Relaxed structures: Gd2BiO2

In Gd2BiO2, every Bi atom was replaced by As, Y or Sb. Each began in the structure of Gd2BiO2, and the atoms and the lattice relaxed within its symmetry.

Gd2BiO2 (I4/mmm), spin-polarized, relaxed in LAK (VASP):
{"group": "I4/mmm", "cell": {"a": 3.961, "c": 13.878}, "sites": [["Bi", "2a", 0, 0, 0], ["Gd", "4e", 0, 0, 0.3322], ["O", "4d", 0, 0.5, 0.25]]}

Gd2AsO2 (I4/mmm), spin-polarized, relaxed in LAK (VASP):
{"group": "I4/mmm", "cell": {"a": 3.854, "c": 13.069}, "sites": [["As", "2a", 0, 0, 0], ["Gd", "4e", 0, 0, 0.3411], ["O", "4d", 0, 0.5, 0.25]]}

Gd2SbO2 (I4/mmm), spin-polarized, relaxed in LAK (VASP):
{"group": "I4/mmm", "cell": {"a": 3.923, "c": 13.631}, "sites": [["Gd", "4e", 0, 0, 0.3351], ["O", "4d", 0, 0.5, 0.25], ["Sb", "2a", 0, 0, 0]]}

Gd2SbO2 (I4/mmm), held on the lattice of Gd2BiO2, spin-polarized, relaxed in PBEsol (VASP):
{"group": "I4/mmm", "cell": {"a": 3.873, "c": 13.482}, "sites": [["Gd", "4e", 0, 0, 0.3351], ["O", "4d", 0, 0.5, 0.25], ["Sb", "2a", 0, 0, 0]]}

Gd2SbO2 (I4/mmm), held on the lattice of Gd2BiO2, spin-polarized, relaxed in LAK (VASP):
{"group": "I4/mmm", "cell": {"a": 3.961, "c": 13.879}, "sites": [["Gd", "4e", 0, 0, 0.3332], ["O", "4d", 0, 0.5, 0.25], ["Sb", "2a", 0, 0, 0]]}
